Cs2TiI2Br4 (I4/mmm)

Cs2TiI2Br4 was built from Rb2TiBr6 (Fm-3m) by replacing 33.3% of the Br by Cl in an ordered pattern, then replacing Rb by Cs, then replacing Cl by I.

Our DFT code relaxed the cell in r2SCAN, with our DFT code's soft PAW datasets, plane waves to 500 eV, Gaussian smearing of 0.02 eV. That geometry also served for the hybrid HSE06 (Quantum ESPRESSO).

Computing times, on virtual CPUs of a shared AMD EPYC server
Method | k-points | One run
r2SCAN (our DFT code) | 4×4×4 | 42 s on 1 CPU
r2SCAN+D3(BJ)-ATM (our DFT code) | 4×4×4 | 62 s on 1 CPU
HSE06 (Quantum ESPRESSO) | 3×3×3 | not given
DD-RSH-CAM+SOC (our DFT code) | 3×3×3 | 3 min on 6 CPUs
One run is the wall time to compute the 9-atom cell from scratch, at fixed geometry with those k-points, plus any analysis of its bands, orbitals and charges, which differs between methods. One run of DD-RSH-CAM+SOC (our DFT code) leaves out the run for its permittivity.

Spin-orbit coupling is left out of the properties listed below, though the crystal holds I. The formation energy's elemental references include the Br2 molecule and the I2 molecule.

The crystal is tetragonal (I4/mmm). Its primitive cell in POSCAR format:
Cs2TiI2Br4
1.0
0 5.6145 5.6145
5.4774 0 5.6145
5.4774 5.6145 0
Ti I Br Cs
1 2 4 2
Direct
0 0 0
0.7454 0.2546 0.2546
0.2546 0.7454 0.7454
0.2239 0.7761 0.2239
0.7761 0.2239 0.7761
0.2239 0.2239 0.7761
0.7761 0.7761 0.2239
0.25 0.25 0.25
0.75 0.75 0.75

Property | Method and value
Band gap (eV) | r2SCAN gives 1.36, HSE06 gives 2.22
Formation energy (eV/atom) | r2SCAN gives −1.748
Volume per atom (Å³) | r2SCAN gives 38.37
Mean static permittivity | r2SCAN gives 7.8

In r2SCAN the gap is indirect; the valence edge is mainly I p and Br p; the conduction edge is mainly Ti d. The machine-learned potential PET-OMAD-S+D3(BJ) disagrees on the volume per atom, giving 32.61 Å³. LDA in the program Quantum ESPRESSO disagrees on the volume per atom, giving 32.87 Å³.

The measured optical gap is 1.13 eV (quoted by Murugan et al., 2023; on samples of about this composition whose sites are disordered; an optical onset is not the band gap), while HSE06 gives 2.22 eV.

At 0 K, r2SCAN finds no imaginary vibration at the zone centre.